Relaxed structures: SrCu2O2

The amount of Cd in SrCu2O2 was varied, by putting it in place of one Cu atom in cells of 20 and 10 atoms. In each cell the atoms and the lattice relaxed.

SrCu2O2 (I41/amd), relaxed in optB88-vdW (SIESTA):
{"group": "I4_1/amd", "origin": 2, "cell": {"a": 5.446, "c": 9.967}, "sites": [["Cu", "8c", 0, 0, 0], ["O", "8e", 0, 0.25, 0.1288], ["Sr", "4b", 0, 0.25, 0.375]]}

Cd substituting for Cu in SrCu2O2 (I41/amd), 12.5% Cd, relaxed in r2SCAN (VASP) (doubtful: the cells may differ in a second way, such as a distortion that only some of them made, so their differences needn't come from the stated change):
20
Lattice="-2.9167 2.6528 4.833 2.9723 -2.6517 4.8746 5.9416 5.3605 0.0438" pbc="T T T"
Cu 5.934 4.099 1.322
O 5.63 5.513 2.447
O 3.276 2.64 2.531
Sr 3.094 5.325 2.51
Cd 1.07 2.455 2.997
Cu 4.636 2.61 3.741
Cu 7.466 2.737 3.738
Cu -1.633 2.699 3.946
O 2.343 0.177 4.668
O 6.043 2.647 4.925
Sr 0.404 5.288 4.939
Sr 5.832 5.346 4.934
O -0.078 2.714 4.961
O 3.062 5.321 4.977
Cu 2.767 -1.276 5.819
Cu 3.05 1.361 5.904
Cu 3.189 3.999 6.247
O 3.311 2.537 7.346
Sr 0.441 2.613 7.343
O 0.09 0.013 7.426

Cd substituting for Cu in SrCu2O2 (I41/amd), 12.5% Cd, relaxed in PBEsol (Quantum ESPRESSO) (doubtful: the cells may differ in a second way, such as a distortion that only some of them made, so their differences needn't come from the stated change):
20
Lattice="-2.8773 2.6303 4.7893 2.9463 -2.6315 4.8404 5.8707 5.3118 0.0508" pbc="T T T"
Cu 5.872 4.057 1.326
O 5.582 5.472 2.44
O 3.234 2.61 2.509
Sr 3.06 5.275 2.494
Cd 1.045 2.439 2.973
Cu 4.589 2.579 3.712
Cu 7.378 2.704 3.702
Cu -1.612 2.669 3.912
O 2.326 0.18 4.63
O 5.978 2.617 4.903
O -0.08 2.689 4.941
Sr 0.392 5.236 4.902
O 3.025 5.272 4.933
Sr 5.77 5.293 4.901
Cu 2.741 -1.276 5.759
Cu 3.036 1.364 5.849
Cu 3.158 3.982 6.225
O 0.108 0.005 7.349
O 3.287 2.513 7.302
Sr 0.452 2.583 7.288

Cd substituting for Cu in SrCu2O2 (I41/amd), 12.5% Cd, relaxed in HSE06 (VASP) (doubtful: the cells may differ in a second way, such as a distortion that only some of them made, so their differences needn't come from the stated change):
20
Lattice="-3.0337 2.6834 4.8277 3.0121 -2.6338 4.7948 6.1533 5.433 0.0217" pbc="T T T"
Cu 6.083 4.12 1.288
O 5.749 5.526 2.414
O 3.358 2.672 2.49
Sr 3.22 5.384 2.476
Cd 1.182 2.526 3.059
Cu 4.786 2.657 3.636
Cu 7.691 2.818 3.653
Cu -1.646 2.78 3.842
O 2.298 0.236 4.675
O 6.221 2.707 4.79
O -0.119 2.824 4.895
Sr 0.472 5.381 4.887
O 3.12 5.378 4.936
Sr 6.004 5.448 4.859
Cu 2.714 -1.201 5.86
Cu 3.051 1.41 5.891
Cu 3.318 4.013 6.152
O 3.622 2.562 7.24
Sr 0.211 2.702 7.306
O 0.002 0.102 7.368

Cd substituting for Cu in SrCu2O2 (I41/amd), 12.5% Cd, relaxed in optB88-vdW (SIESTA) (doubtful: the cells may differ in a second way, such as a distortion that only some of them made, so their differences needn't come from the stated change):
20
Lattice="-2.916 2.6532 4.9149 2.9424 -2.6539 4.9407 5.8637 5.3107 0.026" pbc="T T T"
Cu 5.9 4.06 1.376
O 3.218 2.613 2.52
Sr 3.022 5.284 2.543
O 5.566 5.504 2.513
Cd 1.023 2.419 3.043
Cu 7.339 2.705 3.729
Cu 4.556 2.571 3.793
Cu -1.671 2.679 4.043
O 2.314 0.173 4.678
O 5.96 2.609 5.025
O -0.066 2.686 5.042
Sr 0.362 5.259 5.011
O 3 5.3 5.03
Sr 5.738 5.29 5.004
Cu 2.767 -1.306 5.847
Cu 3.025 1.35 5.96
Cu 3.115 4.001 6.376
Sr 0.404 2.586 7.434
O 0.065 -0.004 7.496
O 3.205 2.501 7.486

Cd substituting for Cu in SrCu2O2 (I41/amd), 25% Cd, relaxed in r2SCAN (VASP) (doubtful):
10
Lattice="0 -5.2888 0 -6.8856 0 0.1737 3.616 -2.6444 -4.7345" pbc="T T T"
O -2.522 -5.289 -4.391
Cu -3.313 -6.611 -3.399
Cu -3.313 -3.967 -3.399
O -4.104 -2.644 -2.407
O 0.293 -5.289 -2.292
Sr 0.353 -2.644 -2.276
Cd -1.678 -5.289 -1.118
Cu -5.121 -5.289 -1.032
Sr -3.709 -2.644 0.039
O -3.649 -5.289 0.055

Cd substituting for Cu in SrCu2O2 (I41/amd), 25% Cd, relaxed in PBEsol (Quantum ESPRESSO):
10
Lattice="0 -5.2409 0 -6.8134 0 0.1812 3.5845 -2.6204 -4.6842" pbc="T T T"
O -2.461 -5.241 -4.33
Cu -3.273 -6.551 -3.355
Cu -3.273 -3.931 -3.355
O -4.085 -2.62 -2.38
O 0.289 -5.241 -2.273
Sr 0.326 -2.62 -2.238
Cd -1.659 -5.241 -1.103
Cu -5.066 -5.241 -1.013
Sr -3.644 -2.62 0.032
O -3.606 -5.241 0.067

Cd substituting for Cu in SrCu2O2 (I41/amd), 25% Cd, relaxed in HSE06 (VASP):
10
Lattice="0 -5.3401 0 -6.9461 0 0.1116 3.6058 -2.67 -4.7018" pbc="T T T"
O -2.611 -5.34 -4.429
Cu -3.373 -6.675 -3.429
Cu -3.373 -4.005 -3.429
O -4.136 -2.67 -2.428
O 0.268 -5.34 -2.276
Sr 0.391 -2.67 -2.29
Cu -5.176 -5.34 -1.078
Cd -1.703 -5.34 -1.134
O -3.674 -5.34 0.009
Sr -3.798 -2.67 0.023

Cd substituting for Cu in SrCu2O2 (I41/amd), 25% Cd, relaxed in optB88-vdW (SIESTA):
10
Lattice="0 -5.2989 0 -6.7069 0 0.132 3.4911 -2.6495 -4.8289" pbc="T T T"
O -0.074 -2.649 -4.743
O -2.553 -5.299 -4.612
Cu -3.25 -6.624 -3.506
Cu -3.25 -3.974 -3.506
O 0.281 -5.299 -2.401
O -3.948 -2.649 -2.401
Sr 0.316 -2.649 -2.352
Cd -1.642 -5.299 -1.158
Cu -4.996 -5.299 -1.092
Sr -3.601 -2.649 0.037
